TaNb3N4 (Pmmm)

The starting structure is that of NbN (Fm-3m), with 1/4 of the Nb replaced by Ta in one ordered arrangement.

Method
The geometry is from PBEsol (VASP, 520 eV cutoff) under symmetry constraints. Values from the machine-learned potential MACE-MPA-0 follow a separate relaxation.

Computing times, on virtual CPUs of a shared server
Method | k-points | One run
PBEsol (VASP) | 12×9×6 | 88 s on 6 CPUs
rSCAN (VASP) | 12×9×6 | 4.4 min on 2 CPUs
MACE-MPA-0 | n/a | under 1 s on 1 CPU
One run is the wall time to compute the 8-atom cell from scratch, at fixed geometry with those k-points, plus any analysis of its bands, orbitals and charges, which differs between methods.

A machine-learned potential finds that this structure, once disturbed, distorts and gains at least 97 meV per atom. The density of states is a broadened average over interpolated bands, and can be 20% or more from the value at the Fermi level itself.

Structure
data_TaNb3N4
_symmetry_space_group_name_H-M 'Pmmm'
_symmetry_Int_Tables_number 47
_cell_length_a 3.096
_cell_length_b 4.38
_cell_length_c 6.193
_cell_angle_alpha 90
_cell_angle_beta 90
_cell_angle_gamma 90
loop_
_atom_site_label
_atom_site_fract_x
_atom_site_fract_y
_atom_site_fract_z
N1 0 0 0.2459
N2 0.5 0.5 0.5
N3 0.5 0.5 0
Nb1 0 0.5 0.2544
Nb2 0.5 0 0.5
Ta1 0.5 0 0

Stability
At 0 K, MACE-MPA-0 finds it unstable, with imaginary vibration at the zone centre (down to 163i cm⁻¹).

Properties
Method | Formation energy (eV/atom) | Volume per atom (Å³) | Density of states at E_F (states/eV per atom)
PBEsol | −1.182 | 10.50 | 0.42
MACE-MPA-0 | −0.937 | 11.13 | n/a

It has no band gap in PBEsol, and the states at the Fermi level are mainly Nb d.